Relaxed structures: Ga5NP2As2

One point defect at a time was put into Ga5NP2As2: P vacancy; Ga vacancy (next to 1 As and 3 P). The perfect cell has 30 atoms. Its lattice was held, and the atoms relaxed.

Ga5NP2As2 (Imm2), relaxed in r2SCAN:
{"group": "Imm2", "cell": {"a": 3.787, "b": 18.969, "c": 5.312}, "sites": [["As", "4d", 0, 0.4047, 0.2472], ["Ga", "2b", 0, 0.5, 0.9383], ["Ga", "4d", 0, 0.0846, 0.0276], ["Ga", "4d", 0, 0.2957, 0.0067], ["N", "2a", 0, 0, 0.2439], ["P", "4d", 0, 0.1936, 0.2524]]}

Ga5NP2As2 (Imm2), relaxed in PBEsol:
{"group": "Imm2", "cell": {"a": 3.778, "b": 18.942, "c": 5.3}, "sites": [["As", "4d", 0, 0.0953, 0.7533], ["Ga", "2a", 0, 0, 0.0638], ["Ga", "4d", 0, 0.2046, 0.9928], ["Ga", "4d", 0, 0.4157, 0.9721], ["N", "2b", 0, 0.5, 0.7548], ["P", "4d", 0, 0.3068, 0.7476]]}

A neutral P vacancy in Ga5NP2As2 (Imm2), 30-atom cell, relaxed in r2SCAN:
29
Lattice="-3.7871 0 -5.3117 -7.5742 0 5.3117 -1.8936 9.4846 -2.6558" pbc="T T T"
As -5.746 7.576 -6.731
Ga -7.621 7.83 -5.19
Ga -3.801 4.166 -4.774
P -7.606 5.765 -3.983
N -7.618 9.43 -4.028
As -3.758 1.818 -3.949
Ga -5.745 9.448 -2.977
Ga -5.529 5.434 -2.9
Ga -1.993 5.446 -2.796
Ga -9.484 5.564 -2.562
Ga -5.686 1.547 -2.524
Ga -1.862 1.721 -2.421
As -5.642 7.529 -1.484
P -5.678 3.63 -1.38
N -1.891 0.031 -1.349
As -9.433 7.666 -1.322
P -1.792 3.754 -1.173
P -9.585 3.723 -1.139
Ga -7.568 0.013 -0.331
Ga -11.397 8.204 -0.091
Ga -3.811 3.841 -0.003
Ga -7.554 3.892 -0.007
Ga -7.505 7.858 0.134
As -7.564 1.832 1.327
As -3.816 1.788 1.327
P -7.552 5.804 1.335
N -7.525 9.475 1.29
Ga -5.7 1.658 2.868
Ga -7.532 0.005 4.981

A neutral P vacancy in Ga5NP2As2 (Imm2), 30-atom cell, relaxed in PBEsol:
29
Lattice="-3.7782 0 -5.3002 -7.5564 0 5.3002 -1.8891 9.4712 -2.6501" pbc="T T T"
As -5.742 7.555 -6.723
Ga -7.608 7.826 -5.176
Ga -3.784 4.176 -4.756
P -7.584 5.765 -3.973
N -7.599 9.418 -4.013
As -3.746 1.819 -3.948
Ga -5.727 9.437 -2.981
Ga -5.501 5.43 -2.897
Ga -2.01 5.428 -2.797
Ga -9.461 5.549 -2.552
Ga -5.669 1.54 -2.521
Ga -1.858 1.711 -2.41
As -5.632 7.516 -1.484
P -5.657 3.622 -1.385
N -1.895 0.026 -1.336
As -9.409 7.656 -1.321
P -1.771 3.746 -1.163
P -9.572 3.711 -1.128
Ga -7.552 0.016 -0.338
Ga -11.379 8.176 -0.083
Ga -3.795 3.842 -0.003
Ga -7.532 3.898 -0.011
Ga -7.486 7.852 0.136
As -7.548 1.833 1.321
As -3.809 1.788 1.325
P -7.541 5.804 1.335
N -7.506 9.462 1.292
Ga -5.689 1.655 2.866
Ga -7.513 0 4.959

A neutral Ga vacancy (next to 1 As and 3 P) in Ga5NP2As2 (Imm2), 30-atom cell, relaxed in r2SCAN:
29
Lattice="-3.7871 0 -5.3117 -7.5742 0 5.3117 -1.8936 9.4846 -2.6558" pbc="T T T"
As -5.441 7.752 -6.576
Ga -3.739 4.005 -5.215
Ga -7.498 7.983 -5.135
As -3.727 1.946 -3.946
P -7.591 5.885 -3.925
P -3.743 5.925 -3.874
Ga -9.93 9.247 -2.956
As -9.518 6 -2.571
Ga -1.833 5.68 -2.525
Ga -5.681 5.756 -2.494
Ga -5.592 1.67 -2.434
Ga -1.865 1.689 -2.415
N -5.326 0.066 -1.421
P -9.493 3.821 -1.399
N -1.817 0.086 -1.265
P -5.637 3.741 -1.271
P -1.871 3.757 -1.207
As -5.847 7.808 -1.2
Ga -3.695 0.016 -0.328
Ga -7.58 3.837 -0.01
Ga -3.789 3.882 0.149
Ga -8.154 7.967 0.127
Ga -10.919 7.978 0.229
As -7.631 1.712 1.262
P -7.585 5.812 1.291
As -3.733 1.804 1.398
Ga -5.726 1.658 2.767
N -5.93 0.094 3.962
Ga -7.637 0.118 5.09

A neutral Ga vacancy (next to 1 As and 3 P) in Ga5NP2As2 (Imm2), 30-atom cell, relaxed in PBEsol:
29
Lattice="-3.7782 0 -5.3002 -7.5564 0 5.3002 -1.8891 9.4712 -2.6501" pbc="T T T"
As -5.431 7.741 -6.563
Ga -3.721 4.012 -5.211
Ga -7.479 7.98 -5.113
As -3.714 1.949 -3.944
P -7.576 5.902 -3.903
P -3.74 5.933 -3.873
Ga -9.906 9.121 -2.946
As -9.512 6.062 -2.555
Ga -1.829 5.669 -2.529
Ga -5.666 5.758 -2.48
Ga -5.574 1.671 -2.409
Ga -1.847 1.689 -2.411
N -5.302 0.071 -1.401
P -9.469 3.82 -1.41
N -1.811 0.084 -1.266
P -5.618 3.74 -1.263
P -1.871 3.751 -1.204
As -5.834 7.811 -1.182
Ga -3.666 0.018 -0.332
Ga -7.572 3.818 -0.003
Ga -8.148 7.953 0.103
Ga -3.782 3.89 0.171
Ga -10.897 7.975 0.201
As -7.607 1.668 1.232
P -7.57 5.82 1.269
As -3.72 1.8 1.403
Ga -5.722 1.645 2.783
N -5.927 0.069 3.952
Ga -7.617 0.113 5.071
